Relaxed structures: PtAu3

In PtAu3, every Au atom was replaced by Zn, Rh or Pd. Each began in the structure of PtAu3, and the atoms and the lattice relaxed within its symmetry.

PtAu3 (Pmm2), relaxed in LDA (VASP):
{"group": "Pmm2", "cell": {"a": 2.801, "b": 4.747, "c": 4.871}, "sites": [["Au", "1b", 0, 0.5, 0.3509], ["Au", "1c", 0.5, 0, 0.5209], ["Au", "1d", 0.5, 0.5, 0.8562], ["Pt", "1a", 0, 0, 0.0198]]}

PtAu3 (Pmm2), relaxed in BEEF-vdW (VASP):
{"group": "Pmm2", "cell": {"a": 2.915, "b": 4.88, "c": 5.033}, "sites": [["Au", "1b", 0, 0.5, 0.3503], ["Au", "1c", 0.5, 0, 0.5208], ["Au", "1d", 0.5, 0.5, 0.857], ["Pt", "1a", 0, 0, 0.0196]]}

PtAu3 (Pmm2), relaxed in r2SCAN+SOC (our DFT code):
{"group": "Pmm2", "cell": {"a": 2.835, "b": 4.811, "c": 4.933}, "sites": [["Au", "1b", 0, 0.5, 0.3493], ["Au", "1c", 0.5, 0, 0.5221], ["Au", "1d", 0.5, 0.5, 0.8552], ["Pt", "1a", 0, 0, 0.0211]]}

PtAu3 (Pmm2), relaxed in HSE06 (our DFT code):
{"group": "Pmm2", "cell": {"a": 2.83, "b": 4.821, "c": 4.964}, "sites": [["Au", "1b", 0, 0.5, 0.3468], ["Au", "1c", 0.5, 0, 0.5246], ["Au", "1d", 0.5, 0.5, 0.8528], ["Pt", "1a", 0, 0, 0.0236]]}

PtAu3 (Pmm2), relaxed in HSE12s (our DFT code):
{"group": "Pmm2", "cell": {"a": 2.836, "b": 4.81, "c": 4.964}, "sites": [["Au", "1b", 0, 0.5, 0.347], ["Au", "1c", 0.5, 0, 0.5244], ["Au", "1d", 0.5, 0.5, 0.8531], ["Pt", "1a", 0, 0, 0.0234]]}

PtZn3 (Pmm2), relaxed in PBEsol (our DFT code):
{"group": "Pmm2", "cell": {"a": 2.781, "b": 4.313, "c": 4.636}, "sites": [["Pt", "1a", 0, 0, 0.0209], ["Zn", "1b", 0, 0.5, 0.3546], ["Zn", "1c", 0.5, 0, 0.5181], ["Zn", "1d", 0.5, 0.5, 0.8543]]}

PtZn3 (Pmm2), relaxed in LDA (VASP):
{"group": "Pmm2", "cell": {"a": 2.763, "b": 4.273, "c": 4.591}, "sites": [["Pt", "1a", 0, 0, 0.0207], ["Zn", "1b", 0, 0.5, 0.3563], ["Zn", "1c", 0.5, 0, 0.5175], ["Zn", "1d", 0.5, 0.5, 0.8533]]}

PtZn3 (Pmm2), relaxed in BEEF-vdW (VASP):
{"group": "Pmm2", "cell": {"a": 2.853, "b": 4.419, "c": 4.757}, "sites": [["Pt", "1a", 0, 0, 0.0204], ["Zn", "1b", 0, 0.5, 0.354], ["Zn", "1c", 0.5, 0, 0.5176], ["Zn", "1d", 0.5, 0.5, 0.8557]]}

PtZn3 (Pmm2), relaxed in r2SCAN+SOC (our DFT code):
{"group": "Pmm2", "cell": {"a": 2.796, "b": 4.324, "c": 4.655}, "sites": [["Pt", "1a", 0, 0, 0.0212], ["Zn", "1b", 0, 0.5, 0.3541], ["Zn", "1c", 0.5, 0, 0.5182], ["Zn", "1d", 0.5, 0.5, 0.8543]]}

PtZn3 (Pmm2), relaxed in HSE06 (our DFT code):
{"group": "Pmm2", "cell": {"a": 2.799, "b": 4.381, "c": 4.711}, "sites": [["Pt", "1a", 0, 0, 0.0232], ["Zn", "1b", 0, 0.5, 0.3492], ["Zn", "1c", 0.5, 0, 0.5201], ["Zn", "1d", 0.5, 0.5, 0.8553]]}

PtZn3 (Pmm2), relaxed in HSE12s (our DFT code):
{"group": "Pmm2", "cell": {"a": 2.802, "b": 4.387, "c": 4.718}, "sites": [["Pt", "1a", 0, 0, 0.0233], ["Zn", "1b", 0, 0.5, 0.3481], ["Zn", "1c", 0.5, 0, 0.5202], ["Zn", "1d", 0.5, 0.5, 0.8561]]}

PtRh3 (Pmm2), relaxed in r2SCAN (our DFT code):
{"group": "Pmm2", "cell": {"a": 2.713, "b": 4.448, "c": 4.7}, "sites": [["Pt", "1a", 0, 0, 0.0211], ["Rh", "1b", 0, 0.5, 0.3561], ["Rh", "1c", 0.5, 0, 0.5205], ["Rh", "1d", 0.5, 0.5, 0.8502]]}

PtRh3 (Pmm2), relaxed in PBEsol (our DFT code):
{"group": "Pmm2", "cell": {"a": 2.7, "b": 4.418, "c": 4.676}, "sites": [["Pt", "1a", 0, 0, 0.0209], ["Rh", "1b", 0, 0.5, 0.356], ["Rh", "1c", 0.5, 0, 0.5203], ["Rh", "1d", 0.5, 0.5, 0.8505]]}

PtRh3 (Pmm2), relaxed in LDA (VASP):
{"group": "Pmm2", "cell": {"a": 2.684, "b": 4.392, "c": 4.648}, "sites": [["Pt", "1a", 0, 0, 0.0209], ["Rh", "1b", 0, 0.5, 0.3563], ["Rh", "1c", 0.5, 0, 0.5204], ["Rh", "1d", 0.5, 0.5, 0.8502]]}

PtRh3 (Pmm2), relaxed in BEEF-vdW (VASP):
{"group": "Pmm2", "cell": {"a": 2.751, "b": 4.502, "c": 4.765}, "sites": [["Pt", "1a", 0, 0, 0.021], ["Rh", "1b", 0, 0.5, 0.356], ["Rh", "1c", 0.5, 0, 0.5204], ["Rh", "1d", 0.5, 0.5, 0.8504]]}

PtRh3 (Pmm2), relaxed in r2SCAN+SOC (our DFT code):
{"group": "Pmm2", "cell": {"a": 2.716, "b": 4.443, "c": 4.703}, "sites": [["Pt", "1a", 0, 0, 0.0208], ["Rh", "1b", 0, 0.5, 0.3565], ["Rh", "1c", 0.5, 0, 0.52], ["Rh", "1d", 0.5, 0.5, 0.8505]]}

PtRh3 (Pmm2), relaxed in HSE06 (our DFT code):
{"group": "Pmm2", "cell": {"a": 2.681, "b": 4.508, "c": 4.63}, "sites": [["Pt", "1a", 0, 0, 0.0249], ["Rh", "1b", 0, 0.5, 0.353], ["Rh", "1c", 0.5, 0, 0.5245], ["Rh", "1d", 0.5, 0.5, 0.8454]]}

PtRh3 (Pmm2), relaxed in HSE12s (our DFT code):
{"group": "Pmm2", "cell": {"a": 2.655, "b": 4.574, "c": 4.598}, "sites": [["Pt", "1a", 0, 0, 0.0201], ["Rh", "1b", 0, 0.5, 0.356], ["Rh", "1c", 0.5, 0, 0.5197], ["Rh", "1d", 0.5, 0.5, 0.852]]}

PtPd3 (Pmm2), relaxed in r2SCAN (our DFT code):
{"group": "Pmm2", "cell": {"a": 2.746, "b": 4.632, "c": 4.737}, "sites": [["Pd", "1b", 0, 0.5, 0.356], ["Pd", "1c", 0.5, 0, 0.517], ["Pd", "1d", 0.5, 0.5, 0.859], ["Pt", "1a", 0, 0, 0.0158]]}

PtPd3 (Pmm2), relaxed in PBEsol (our DFT code):
{"group": "Pmm2", "cell": {"a": 2.725, "b": 4.58, "c": 4.714}, "sites": [["Pd", "1b", 0, 0.5, 0.3542], ["Pd", "1c", 0.5, 0, 0.5189], ["Pd", "1d", 0.5, 0.5, 0.8568], ["Pt", "1a", 0, 0, 0.0179]]}

PtPd3 (Pmm2), relaxed in LDA (VASP):
{"group": "Pmm2", "cell": {"a": 2.708, "b": 4.549, "c": 4.676}, "sites": [["Pd", "1b", 0, 0.5, 0.3551], ["Pd", "1c", 0.5, 0, 0.5182], ["Pd", "1d", 0.5, 0.5, 0.8573], ["Pt", "1a", 0, 0, 0.0172]]}

PtPd3 (Pmm2), relaxed in BEEF-vdW (VASP):
{"group": "Pmm2", "cell": {"a": 2.792, "b": 4.691, "c": 4.838}, "sites": [["Pd", "1b", 0, 0.5, 0.3538], ["Pd", "1c", 0.5, 0, 0.519], ["Pd", "1d", 0.5, 0.5, 0.8569], ["Pt", "1a", 0, 0, 0.0181]]}

PtPd3 (Pmm2), relaxed in r2SCAN+SOC (our DFT code):
{"group": "Pmm2", "cell": {"a": 2.75, "b": 4.616, "c": 4.746}, "sites": [["Pd", "1b", 0, 0.5, 0.3543], ["Pd", "1c", 0.5, 0, 0.5186], ["Pd", "1d", 0.5, 0.5, 0.8575], ["Pt", "1a", 0, 0, 0.0174]]}

PtRh3 (Pmm2), held on the lattice of PtAu3, relaxed in r2SCAN (our DFT code):
{"group": "Pmm2", "cell": {"a": 2.84, "b": 4.826, "c": 4.945}, "sites": [["Pt", "1a", 0, 0, 0.0222], ["Rh", "1b", 0, 0.5, 0.3578], ["Rh", "1c", 0.5, 0, 0.521], ["Rh", "1d", 0.5, 0.5, 0.8468]]}

PtRh3 (Pmm2), held on the lattice of PtAu3, relaxed in PBEsol (our DFT code):
{"group": "Pmm2", "cell": {"a": 2.82, "b": 4.774, "c": 4.899}, "sites": [["Pt", "1a", 0, 0, 0.0215], ["Rh", "1b", 0, 0.5, 0.3567], ["Rh", "1c", 0.5, 0, 0.5205], ["Rh", "1d", 0.5, 0.5, 0.8491]]}

PtRh3 (Pmm2), held on the lattice of PtAu3, relaxed in LDA (VASP):
{"group": "Pmm2", "cell": {"a": 2.801, "b": 4.747, "c": 4.871}, "sites": [["Pt", "1a", 0, 0, 0.0216], ["Rh", "1b", 0, 0.5, 0.3571], ["Rh", "1c", 0.5, 0, 0.5206], ["Rh", "1d", 0.5, 0.5, 0.8485]]}

PtRh3 (Pmm2), held on the lattice of PtAu3, relaxed in BEEF-vdW (VASP):
{"group": "Pmm2", "cell": {"a": 2.915, "b": 4.88, "c": 5.033}, "sites": [["Pt", "1a", 0, 0, 0.0215], ["Rh", "1b", 0, 0.5, 0.3578], ["Rh", "1c", 0.5, 0, 0.5206], ["Rh", "1d", 0.5, 0.5, 0.848]]}

PtRh3 (Pmm2), held on the lattice of PtAu3, relaxed in r2SCAN+SOC (our DFT code):
{"group": "Pmm2", "cell": {"a": 2.834, "b": 4.811, "c": 4.933}, "sites": [["Pt", "1a", 0, 0, 0.0217], ["Rh", "1b", 0, 0.5, 0.3577], ["Rh", "1c", 0.5, 0, 0.5202], ["Rh", "1d", 0.5, 0.5, 0.8482]]}

PtRh3 (Pmm2), held on the lattice of PtAu3, relaxed in HSE06 (our DFT code):
{"group": "Pmm2", "cell": {"a": 2.831, "b": 4.819, "c": 4.963}, "sites": [["Pt", "1a", 0, 0, 0.9316], ["Rh", "1b", 0, 0.5, 0.4427], ["Rh", "1c", 0.5, 0, 0.4316], ["Rh", "1d", 0.5, 0.5, 0.9419]]}

PtRh3 (Pmm2), held on the lattice of PtAu3, relaxed in HSE12s (our DFT code):
{"group": "Pmm2", "cell": {"a": 2.836, "b": 4.81, "c": 4.964}, "sites": [["Pt", "1a", 0, 0, 0.0072], ["Rh", "1b", 0, 0.5, 0.3419], ["Rh", "1c", 0.5, 0, 0.5068], ["Rh", "1d", 0.5, 0.5, 0.8919]]}
